Orthorhombic Ru2CoAgAl6 from first principles

Ru2CoAgAl6 was built from Ru2NiAgAl6 (Amm2; itself made from Ru2Al3 by substitution) by replacing Ni by Co.

Method
The DFT code relaxed the cell in r2SCAN, with the DFT code's soft PAW datasets, plane waves to 500 eV, Gaussian smearing of 0.1 eV. A copy was also relaxed with the hybrid HSE06 and the machine-learned potential PET-OMat-S.

Computing times, on virtual CPUs of a shared AMD EPYC server
Method | k-points | One run
r2SCAN | 7×8×8 | 2.2 min on 1 CPU
r2SCAN+rVV10 | 7×8×8 | 2.4 min on 2 CPUs
HSE06 | 7×8×8 | 78 s on 8 CPUs
HISS | 7×8×8 | 71 s on 8 CPUs
PET-OMat-S | n/a | under 1 s on 1 CPU
One run is the wall time to compute the 10-atom cell from scratch, at fixed geometry with those k-points, plus any analysis of its bands, orbitals and charges, which differs between methods.

The properties listed below are for a state with no moment on Co. HSE06 tends to make a metal's bands too wide and its moments too large, so a GGA is often nearer to measurement. The density of states is a broadened average over interpolated bands, and can be 20% or more from the value at the Fermi level itself.

Structure
The crystal is orthorhombic (Amm2). Its primitive cell in JSON:
{"lattice_angstrom": [[4.3911, 0.0, 0.0], [0.0, 2.1971, 7.1219], [0.0, -2.1971, 7.1219]], "species": ["Al", "Al", "Al", "Al", "Al", "Al", "Co", "Ru", "Ru", "Ag"], "fractional": [[0.0, 0.0052, 0.0052], [0.0, 0.1965, 0.1965], [0.0, 0.8039, 0.8039], [0.5, 0.5029, 0.5029], [0.5, 0.6893, 0.6893], [0.5, 0.3037, 0.3037], [0.0, 0.3903, 0.3903], [0.0, 0.6034, 0.6034], [0.5, 0.1055, 0.1055], [0.5, 0.8992, 0.8992]]}

Properties
Formation energy (eV/atom): r2SCAN gives −0.453, HSE06 gives −0.484, PET-OMat-S gives −0.444
Volume per atom (Å³): r2SCAN gives 13.74, HSE06 gives 13.69, PET-OMat-S gives 14.08
Bulk modulus (GPa): PET-OMat-S gives 146
Density of states at E_F (states/eV per atom): r2SCAN gives 0.35, HSE06 gives 0.26

It has no band gap in r2SCAN. It has none in HSE06 or HISS either.

Stability
At 0 K, PET-OMat-S finds no imaginary vibration in a supercell of 20 atoms.